TaTi3C2N2 (P4/mmm)

This crystal was modelled from HfTi3C2N2 (P4/mmm; itself made from TiN by substitution) by replacing Hf by Ta.

Structure relaxed by r2SCAN in our DFT code. Also run on that structure: the hybrid HSE06 (our DFT code). Relaxed separately: PBEsol (our DFT code) and the machine-learned potential SevenNet-0.

Computing times, on virtual CPUs of a shared AMD EPYC server
Method | k-points | One run
r2SCAN (our DFT code) | 9×9×9 | 28 s on 1 CPU
r2SCAN (VASP) | 9×9×9 | not given
PBEsol (our DFT code) | 9×9×9 | 19 s on 1 CPU
MN15-L (VASP) | 9×9×9 | not given
SCAN (GPAW) | 9×9×9 | not given
HSE06 (our DFT code) | 7×7×7 | 33 s on 4 CPUs
SevenNet-0 | n/a | under 1 s on 1 CPU
One run is the wall time to compute the 8-atom cell from scratch, at fixed geometry with those k-points, plus any analysis of its bands, orbitals and charges, which differs between methods.

The formation energy's elemental references include diamond-cubic C. HSE06 tends to make a metal's bands too wide and its moments too large, so a GGA is often nearer to measurement. The density of states is a broadened average over interpolated bands, and can be 20% or more from the value at the Fermi level itself.

data_TaTi3C2N2
_symmetry_space_group_name_H-M 'P4/mmm'
_symmetry_Int_Tables_number 123
_cell_length_a 4.329
_cell_length_b 4.329
_cell_length_c 4.31
_cell_angle_alpha 90
_cell_angle_beta 90
_cell_angle_gamma 90
loop_
_atom_site_label
_atom_site_fract_x
_atom_site_fract_y
_atom_site_fract_z
C1 0 0.5 0.5
N1 0 0 0
N2 0.5 0.5 0
Ti1 0 0.5 0
Ti2 0 0 0.5
Ta1 0.5 0.5 0.5

At 0 K, PBEsol finds an imaginary vibration in a supercell of 216 atoms, which may only come from too few k-points.

Property | r2SCAN | HSE06 | PBEsol | SevenNet-0
Formation energy (eV/atom) | −1.429 | n/a | −1.371 | −1.282
Volume per atom (Å³) | 10.09 | n/a | 9.90 | 10.23
Bulk modulus (GPa) | n/a | n/a | 304 | 270
Density of states at E_F (states/eV per atom) | 0.35 | 0.28 | 0.35 | n/a
Shear modulus (GPa) | n/a | n/a | 216 | 139
Debye temperature from elasticity (K) | n/a | n/a | 801 | 651
Highest phonon at Γ (cm⁻¹) | n/a | n/a | 690 | 562

It has no band gap in r2SCAN, and the states at the Fermi level are mainly Ti d. It has none in HSE06 either. The tight-binding model GFN1-xTB disagrees on the volume per atom, giving 8.90 Å³.